Relaxed structures: Co2NiAg

In Co2NiAg, one Ag atom in 9 was replaced by Li or Pb. All runs used one cell of 36 atoms, in which the atoms and the lattice relaxed.

Co2NiAg (I4/mmm), spin-polarized, relaxed in r2SCAN:
{"group": "I4/mmm", "cell": {"a": 3.575, "c": 7.782}, "sites": [["Ag", "2a", 0, 0, 0], ["Co", "4d", 0, 0.5, 0.25], ["Ni", "2b", 0, 0, 0.5]]}

Li substituting for Ag in Co2NiAg (I4/mmm), 1 in 9, spin-polarized, relaxed in r2SCAN:
{"group": "I4/mmm", "cell": {"a": 10.667, "c": 7.757}, "sites": [["Ag", "8h", 0.1677, 0.1677, 0.5], ["Ag", "8i", 0, 0.332, 0], ["Co", "4d", 0, 0.5, 0.25], ["Co", "16k", 0.1668, 0.3332, 0.25], ["Co", "16n", 0, 0.1621, 0.2477], ["Li", "2a", 0, 0, 0], ["Ni", "2b", 0, 0, 0.5], ["Ni", "8h", 0.1611, 0.1611, 0], ["Ni", "8j", 0, 0.334, 0.5]]}

Li substituting for Ag in Co2NiAg (I4/mmm), 1 in 9, spin-polarized, relaxed in PBEsol:
{"group": "I4/mmm", "cell": {"a": 10.663, "c": 7.502}, "sites": [["Ag", "8h", 0.1673, 0.1673, 0.5], ["Ag", "8i", 0, 0.3321, 0], ["Co", "4d", 0, 0.5, 0.25], ["Co", "16k", 0.1673, 0.3327, 0.25], ["Co", "16n", 0, 0.1613, 0.2466], ["Li", "2a", 0, 0, 0], ["Ni", "2b", 0, 0, 0.5], ["Ni", "8h", 0.1616, 0.1616, 0], ["Ni", "8j", 0, 0.334, 0.5]]}

Pb substituting for Ag in Co2NiAg (I4/mmm), 1 in 9, spin-polarized, relaxed in r2SCAN:
{"group": "I4/mmm", "cell": {"a": 10.771, "c": 7.813}, "sites": [["Ag", "8h", 0.1669, 0.1669, 0.5], ["Ag", "8i", 0, 0.333, 0], ["Co", "4d", 0, 0.5, 0.25], ["Co", "16k", 0.1672, 0.3328, 0.25], ["Co", "16n", 0, 0.1697, 0.2569], ["Ni", "2b", 0, 0, 0.5], ["Ni", "8h", 0.169, 0.169, 0], ["Ni", "8j", 0, 0.334, 0.5], ["Pb", "2a", 0, 0, 0]]}

Pb substituting for Ag in Co2NiAg (I4/mmm), 1 in 9, spin-polarized, relaxed in PBEsol:
{"group": "I4/mmm", "cell": {"a": 10.754, "c": 7.559}, "sites": [["Ag", "8h", 0.1665, 0.1665, 0.5], ["Ag", "8i", 0, 0.3338, 0], ["Co", "4d", 0, 0.5, 0.25], ["Co", "16k", 0.1667, 0.3333, 0.25], ["Co", "16n", 0, 0.1714, 0.2554], ["Ni", "2b", 0, 0, 0.5], ["Ni", "8h", 0.169, 0.169, 0], ["Ni", "8j", 0, 0.3335, 0.5], ["Pb", "2a", 0, 0, 0]]}
